Relaxed structures: HfTi3Pd2

Films of HfTi3Pd2 with (110) faces were cut to different thicknesses. Each has the bulk's composition, and bare surfaces. The in-plane lattice was held at the bulk's, and all atoms relaxed.

HfTi3Pd2 (P4mm), relaxed in PBEsol:
{"group": "P4mm", "cell": {"a": 3.128, "c": 10.044}, "sites": [["Hf", "1a", 0, 0, 0.0009], ["Pd", "1a", 0, 0, 0.6567], ["Pd", "1b", 0.5, 0.5, 0.1808], ["Ti", "1a", 0, 0, 0.3348], ["Ti", "1b", 0.5, 0.5, 0.5004], ["Ti", "1b", 0.5, 0.5, 0.8146]]}

HfTi3Pd2 (P4mm), relaxed in r2SCAN+rVV10:
{"group": "P4mm", "cell": {"a": 3.133, "c": 10.152}, "sites": [["Hf", "1a", 0, 0, 0.001], ["Pd", "1a", 0, 0, 0.6569], ["Pd", "1b", 0.5, 0.5, 0.1804], ["Ti", "1a", 0, 0, 0.3347], ["Ti", "1b", 0.5, 0.5, 0.5005], ["Ti", "1b", 0.5, 0.5, 0.8149]]}

The (110) surface of HfTi3Pd2 (P4mm), 4.4 Å film, relaxed in r2SCAN:
12
Lattice="10.2018 0 0 0 4.4422 0 0 0 15.2118" pbc="T T F"
Pd 3.414 2.221 6.212
Hf 0.017 2.221 6.51
Ti 2.047 0 6.742
Pd 8.5 0 6.672
Ti 6.773 2.221 6.656
Ti 4.874 0 6.771
Ti 4.874 2.221 8.441
Ti 2.047 2.221 8.47
Pd 8.5 2.221 8.54
Ti 6.773 0 8.556
Hf 0.017 0 8.702
Pd 3.414 0 9

The (110) surface of HfTi3Pd2 (P4mm), 4.4 Å film, relaxed in PBEsol:
12
Lattice="10.0436 0 0 0 4.4237 0 0 0 15.2118" pbc="T T F"
Pd 3.374 2.212 6.223
Hf 0.014 2.212 6.513
Ti 6.668 2.212 6.627
Ti 2.019 0 6.745
Pd 8.333 0 6.671
Ti 4.819 0 6.779
Ti 4.819 2.212 8.432
Ti 2.019 2.212 8.467
Pd 8.333 2.212 8.541
Ti 6.668 0 8.585
Hf 0.014 0 8.699
Pd 3.374 0 8.989

The (110) surface of HfTi3Pd2 (P4mm), 4.4 Å film, relaxed in r2SCAN+rVV10:
12
Lattice="10.1528 0 0 0 4.4301 0 0 0 15.2118" pbc="T T F"
Pd 3.404 2.215 6.218
Hf 0.013 2.215 6.507
Ti 6.744 2.215 6.64
Ti 2.035 0 6.739
Pd 8.446 0 6.672
Ti 4.859 0 6.766
Ti 4.859 2.215 8.446
Ti 2.035 2.215 8.473
Pd 8.446 2.215 8.54
Ti 6.744 0 8.572
Hf 0.013 0 8.704
Pd 3.404 0 8.994

The (110) surface of HfTi3Pd2 (P4mm), 6.6 Å film, relaxed in r2SCAN:
18
Lattice="10.2018 0 0 0 4.4422 0 0 0 17.4237" pbc="T T F"
Hf 10.127 2.221 6.428
Ti 5.055 0 6.509
Ti 1.987 0 6.637
Pd 8.376 0 6.583
Pd 3.498 2.221 6.556
Ti 6.87 2.221 6.763
Pd 3.473 0 8.712
Ti 6.67 0 8.712
Hf 10.174 0 8.712
Ti 1.755 2.221 8.712
Ti 4.954 2.221 8.712
Pd 8.628 2.221 8.712
Ti 6.87 2.221 10.66
Ti 1.987 0 10.786
Pd 8.376 0 10.84
Ti 5.055 0 10.915
Pd 3.498 2.221 10.867
Hf 10.127 2.221 10.996

The (110) surface of HfTi3Pd2 (P4mm), 6.6 Å film, relaxed in PBEsol:
18
Lattice="10.0436 0 0 0 4.4237 0 0 0 17.4237" pbc="T T F"
Hf 9.96 2.212 6.463
Ti 1.929 0 6.632
Ti 4.989 0 6.575
Pd 8.228 0 6.576
Pd 3.449 2.212 6.606
Ti 6.742 2.212 6.611
Pd 3.426 0 8.712
Ti 6.653 0 8.712
Hf 10.02 0 8.712
Ti 1.77 2.212 8.712
Ti 5.019 2.212 8.712
Pd 8.327 2.212 8.712
Ti 1.929 0 10.792
Ti 4.989 0 10.849
Pd 8.228 0 10.847
Pd 3.449 2.212 10.817
Ti 6.742 2.212 10.812
Hf 9.96 2.212 10.961

The (110) surface of HfTi3Pd2 (P4mm), 6.6 Å film, relaxed in r2SCAN+rVV10:
18
Lattice="10.1528 0 0 0 4.4301 0 0 0 17.4237" pbc="T T F"
Hf 10.075 2.215 6.43
Ti 5.033 0 6.517
Ti 1.969 0 6.633
Pd 8.335 0 6.584
Pd 3.482 2.215 6.576
Ti 6.837 2.215 6.72
Pd 3.455 0 8.712
Ti 6.657 0 8.712
Hf 10.124 0 8.712
Ti 1.751 2.215 8.712
Ti 4.964 2.215 8.712
Pd 8.55 2.215 8.712
Ti 6.837 2.215 10.703
Ti 1.969 0 10.79
Pd 8.335 0 10.839
Pd 3.482 2.215 10.848
Ti 5.033 0 10.906
Hf 10.075 2.215 10.994

The (110) surface of HfTi3Pd2 (P4mm), 8.8 Å film, relaxed in r2SCAN:
24
Lattice="10.2018 0 0 0 4.4422 0 0 0 19.6355" pbc="T T F"
Pd 3.515 2.221 6.545
Hf 10.095 2.221 6.472
Ti 1.985 0 6.617
Ti 5.034 0 6.618
Pd 8.345 0 6.553
Ti 6.857 2.221 6.596
Ti 1.844 2.221 8.648
Hf 0.005 0 8.665
Ti 6.782 0 8.708
Ti 5.1 2.221 8.679
Pd 8.414 2.221 8.679
Pd 3.474 0 8.763
Pd 3.474 2.221 10.873
Ti 6.782 2.221 10.928
Ti 1.844 0 10.987
Ti 5.1 0 10.957
Pd 8.414 0 10.956
Hf 0.005 2.221 10.971
Ti 6.857 0 13.039
Ti 1.985 2.221 13.019
Ti 5.034 2.221 13.018
Pd 3.515 0 13.091
Pd 8.345 2.221 13.082
Hf 10.095 0 13.163

The (110) surface of HfTi3Pd2 (P4mm), 8.8 Å film, relaxed in PBEsol:
24
Lattice="10.0436 0 0 0 4.4237 0 0 0 19.6355" pbc="T T F"
Pd 3.458 2.212 6.518
Hf 9.949 2.212 6.479
Ti 1.966 0 6.638
Ti 4.959 0 6.642
Pd 8.21 0 6.569
Ti 6.732 2.212 6.591
Ti 1.823 2.212 8.637
Hf 0.007 0 8.668
Ti 6.676 0 8.709
Ti 5.02 2.212 8.667
Pd 8.274 2.212 8.701
Pd 3.422 0 8.817
Pd 3.422 2.212 10.819
Pd 8.274 0 10.934
Ti 6.676 2.212 10.926
Ti 1.823 0 10.999
Ti 5.02 0 10.969
Hf 0.007 2.212 10.967
Ti 6.732 0 13.045
Ti 1.966 2.212 12.998
Ti 4.959 2.212 12.994
Pd 3.458 0 13.117
Pd 8.21 2.212 13.067
Hf 9.949 0 13.156

The (110) surface of HfTi3Pd2 (P4mm), 8.8 Å film, relaxed in r2SCAN+rVV10:
24
Lattice="10.1528 0 0 0 4.4301 0 0 0 19.6355" pbc="T T F"
Hf 10.047 2.215 6.47
Ti 1.975 0 6.616
Ti 5.01 0 6.617
Pd 8.308 0 6.56
Pd 3.496 2.215 6.553
Ti 6.823 2.215 6.595
Hf 0.003 0 8.667
Ti 6.751 0 8.71
Ti 1.833 2.215 8.65
Ti 5.076 2.215 8.681
Pd 8.376 2.215 8.689
Pd 3.456 0 8.771
Pd 8.376 0 10.947
Pd 3.456 2.215 10.864
Ti 6.751 2.215 10.926
Ti 1.833 0 10.985
Ti 5.076 0 10.955
Hf 0.003 2.215 10.969
Ti 6.823 0 13.041
Ti 1.975 2.215 13.019
Ti 5.01 2.215 13.019
Pd 3.496 0 13.083
Pd 8.308 2.215 13.076
Hf 10.047 0 13.165
